Relaxed structures: BaCuAlSi2

A uniaxial stress strained BaCuAlSi2 along [001]. Positive strain is tensile. The atoms and the rest of the lattice relaxed, so that the only stress is the imposed one.

BaCuAlSi2 (I-4m2), relaxed in SG4 (VASP):
{"group": "I-4m2", "cell": {"a": 4.334, "c": 10.171}, "sites": [["Al", "2c", 0, 0.5, 0.25], ["Ba", "2a", 0, 0, 0], ["Cu", "2d", 0, 0.5, 0.75], ["Si", "4e", 0, 0, 0.3789]]}

BaCuAlSi2 (I-4m2), relaxed in LDA (SIESTA):
{"group": "I-4m2", "cell": {"a": 4.307, "c": 10.142}, "sites": [["Al", "2c", 0, 0.5, 0.25], ["Ba", "2a", 0, 0, 0], ["Cu", "2d", 0, 0.5, 0.75], ["Si", "4e", 0, 0, 0.3783]]}

BaCuAlSi2 (I-4m2), -0.8% uniaxial strain along [001], relaxed in r2SCAN (our DFT code):
{"group": "I-4m2", "cell": {"a": 4.402, "c": 10.205}, "sites": [["Al", "2c", 0, 0.5, 0.25], ["Ba", "2a", 0, 0, 0], ["Cu", "2d", 0, 0.5, 0.75], ["Si", "4e", 0, 0, 0.3779]]}

BaCuAlSi2 (I-4m2), -0.8% uniaxial strain along [001], relaxed in PBEsol (our DFT code):
{"group": "I-4m2", "cell": {"a": 4.354, "c": 10.104}, "sites": [["Al", "2c", 0, 0.5, 0.25], ["Ba", "2a", 0, 0, 0], ["Cu", "2d", 0, 0.5, 0.75], ["Si", "4e", 0, 0, 0.3783]]}

BaCuAlSi2 (I-4m2), -0.8% uniaxial strain along [001], relaxed in SG4 (VASP):
{"group": "I-4m2", "cell": {"a": 4.346, "c": 10.089}, "sites": [["Al", "2c", 0, 0.5, 0.25], ["Ba", "2a", 0, 0, 0], ["Cu", "2d", 0, 0.5, 0.75], ["Si", "4e", 0, 0, 0.3787]]}

BaCuAlSi2 (I-4m2), -0.8% uniaxial strain along [001], relaxed in r2SCAN+SOC (our DFT code):
{"group": "I-4m2", "cell": {"a": 4.402, "c": 10.205}, "sites": [["Al", "2c", 0, 0.5, 0.25], ["Ba", "2a", 0, 0, 0], ["Cu", "2d", 0, 0.5, 0.75], ["Si", "4e", 0, 0, 0.3779]]}

BaCuAlSi2 (I-4m2), -0.8% uniaxial strain along [001], relaxed in HSE06 (our DFT code):
{"group": "I-4m2", "cell": {"a": 4.409, "c": 10.177}, "sites": [["Al", "2c", 0, 0.5, 0.25], ["Ba", "2a", 0, 0, 0], ["Cu", "2d", 0, 0.5, 0.75], ["Si", "4e", 0, 0, 0.3796]]}

BaCuAlSi2 (I-4m2), -0.8% uniaxial strain along [001], relaxed in LDA (SIESTA):
{"group": "I-4m2", "cell": {"a": 4.318, "c": 10.061}, "sites": [["Al", "2c", 0, 0.5, 0.25], ["Ba", "2a", 0, 0, 0], ["Cu", "2d", 0, 0.5, 0.75], ["Si", "4e", 0, 0, 0.3782]]}

BaCuAlSi2 (I-4m2), +0.8% uniaxial strain along [001], relaxed in r2SCAN (our DFT code):
{"group": "I-4m2", "cell": {"a": 4.382, "c": 10.37}, "sites": [["Al", "2c", 0, 0.5, 0.25], ["Ba", "2a", 0, 0, 0], ["Cu", "2d", 0, 0.5, 0.75], ["Si", "4e", 0, 0, 0.3779]]}

BaCuAlSi2 (I-4m2), +0.8% uniaxial strain along [001], relaxed in PBEsol (our DFT code):
{"group": "I-4m2", "cell": {"a": 4.332, "c": 10.267}, "sites": [["Al", "2c", 0, 0.5, 0.25], ["Ba", "2a", 0, 0, 0], ["Cu", "2d", 0, 0.5, 0.75], ["Si", "4e", 0, 0, 0.3785]]}

BaCuAlSi2 (I-4m2), +0.8% uniaxial strain along [001], relaxed in SG4 (VASP):
{"group": "I-4m2", "cell": {"a": 4.324, "c": 10.252}, "sites": [["Al", "2c", 0, 0.5, 0.25], ["Ba", "2a", 0, 0, 0], ["Cu", "2d", 0, 0.5, 0.75], ["Si", "4e", 0, 0, 0.379]]}

BaCuAlSi2 (I-4m2), +0.8% uniaxial strain along [001], relaxed in r2SCAN+SOC (our DFT code):
{"group": "I-4m2", "cell": {"a": 4.382, "c": 10.369}, "sites": [["Al", "2c", 0, 0.5, 0.25], ["Ba", "2a", 0, 0, 0], ["Cu", "2d", 0, 0.5, 0.75], ["Si", "4e", 0, 0, 0.3779]]}

BaCuAlSi2 (I-4m2), +0.8% uniaxial strain along [001], relaxed in HSE06 (our DFT code):
{"group": "I-4m2", "cell": {"a": 4.388, "c": 10.341}, "sites": [["Al", "2c", 0, 0.5, 0.25], ["Ba", "2a", 0, 0, 0], ["Cu", "2d", 0, 0.5, 0.75], ["Si", "4e", 0, 0, 0.3798]]}

BaCuAlSi2 (I-4m2), +0.8% uniaxial strain along [001], relaxed in LDA (SIESTA):
{"group": "I-4m2", "cell": {"a": 4.296, "c": 10.223}, "sites": [["Al", "2c", 0, 0.5, 0.25], ["Ba", "2a", 0, 0, 0], ["Cu", "2d", 0, 0.5, 0.75], ["Si", "4e", 0, 0, 0.3784]]}

BaCuAlSi2 (I-4m2), +1.6% uniaxial strain along [001], relaxed in r2SCAN (our DFT code):
{"group": "I-4m2", "cell": {"a": 4.372, "c": 10.452}, "sites": [["Al", "2c", 0, 0.5, 0.25], ["Ba", "2a", 0, 0, 0], ["Cu", "2d", 0, 0.5, 0.75], ["Si", "4e", 0, 0, 0.3778]]}

BaCuAlSi2 (I-4m2), +1.6% uniaxial strain along [001], relaxed in PBEsol (our DFT code):
{"group": "I-4m2", "cell": {"a": 4.321, "c": 10.348}, "sites": [["Al", "2c", 0, 0.5, 0.25], ["Ba", "2a", 0, 0, 0], ["Cu", "2d", 0, 0.5, 0.75], ["Si", "4e", 0, 0, 0.3786]]}

BaCuAlSi2 (I-4m2), +1.6% uniaxial strain along [001], relaxed in SG4 (VASP):
{"group": "I-4m2", "cell": {"a": 4.313, "c": 10.333}, "sites": [["Al", "2c", 0, 0.5, 0.25], ["Ba", "2a", 0, 0, 0], ["Cu", "2d", 0, 0.5, 0.75], ["Si", "4e", 0, 0, 0.3791]]}

BaCuAlSi2 (I-4m2), +1.6% uniaxial strain along [001], relaxed in r2SCAN+SOC (our DFT code):
{"group": "I-4m2", "cell": {"a": 4.372, "c": 10.451}, "sites": [["Al", "2c", 0, 0.5, 0.25], ["Ba", "2a", 0, 0, 0], ["Cu", "2d", 0, 0.5, 0.75], ["Si", "4e", 0, 0, 0.3778]]}

BaCuAlSi2 (I-4m2), +1.6% uniaxial strain along [001], relaxed in HSE06 (our DFT code):
{"group": "I-4m2", "cell": {"a": 4.379, "c": 10.423}, "sites": [["Al", "2c", 0, 0.5, 0.25], ["Ba", "2a", 0, 0, 0], ["Cu", "2d", 0, 0.5, 0.75], ["Si", "4e", 0, 0, 0.3798]]}

BaCuAlSi2 (I-4m2), +1.6% uniaxial strain along [001], relaxed in LDA (SIESTA):
{"group": "I-4m2", "cell": {"a": 4.285, "c": 10.304}, "sites": [["Al", "2c", 0, 0.5, 0.25], ["Ba", "2a", 0, 0, 0], ["Cu", "2d", 0, 0.5, 0.75], ["Si", "4e", 0, 0, 0.3784]]}

BaCuAlSi2 (I-4m2), +1.6% uniaxial strain along [001], other dimensions held, relaxed in r2SCAN (our DFT code):
{"group": "I-4m2", "cell": {"a": 4.392, "c": 10.452}, "sites": [["Al", "2c", 0, 0.5, 0.25], ["Ba", "2a", 0, 0, 0], ["Cu", "2d", 0, 0.5, 0.75], ["Si", "4e", 0, 0, 0.3777]]}

BaCuAlSi2 (I-4m2), +1.6% uniaxial strain along [001], other dimensions held, relaxed in PBEsol (our DFT code):
{"group": "I-4m2", "cell": {"a": 4.343, "c": 10.348}, "sites": [["Al", "2c", 0, 0.5, 0.25], ["Ba", "2a", 0, 0, 0], ["Cu", "2d", 0, 0.5, 0.75], ["Si", "4e", 0, 0, 0.3784]]}

BaCuAlSi2 (I-4m2), +1.6% uniaxial strain along [001], other dimensions held, relaxed in SG4 (VASP):
{"group": "I-4m2", "cell": {"a": 4.335, "c": 10.333}, "sites": [["Al", "2c", 0, 0.5, 0.25], ["Ba", "2a", 0, 0, 0], ["Cu", "2d", 0, 0.5, 0.75], ["Si", "4e", 0, 0, 0.3789]]}

BaCuAlSi2 (I-4m2), +1.6% uniaxial strain along [001], other dimensions held, relaxed in r2SCAN+SOC (our DFT code):
{"group": "I-4m2", "cell": {"a": 4.392, "c": 10.451}, "sites": [["Al", "2c", 0, 0.5, 0.25], ["Ba", "2a", 0, 0, 0], ["Cu", "2d", 0, 0.5, 0.75], ["Si", "4e", 0, 0, 0.3777]]}

BaCuAlSi2 (I-4m2), +1.6% uniaxial strain along [001], other dimensions held, relaxed in HSE06 (our DFT code):
{"group": "I-4m2", "cell": {"a": 4.399, "c": 10.423}, "sites": [["Al", "2c", 0, 0.5, 0.25], ["Ba", "2a", 0, 0, 0], ["Cu", "2d", 0, 0.5, 0.75], ["Si", "4e", 0, 0, 0.3797]]}

BaCuAlSi2 (I-4m2), +1.6% uniaxial strain along [001], other dimensions held, relaxed in LDA (SIESTA):
{"group": "I-4m2", "cell": {"a": 4.307, "c": 10.304}, "sites": [["Al", "2c", 0, 0.5, 0.25], ["Ba", "2a", 0, 0, 0], ["Cu", "2d", 0, 0.5, 0.75], ["Si", "4e", 0, 0, 0.3782]]}
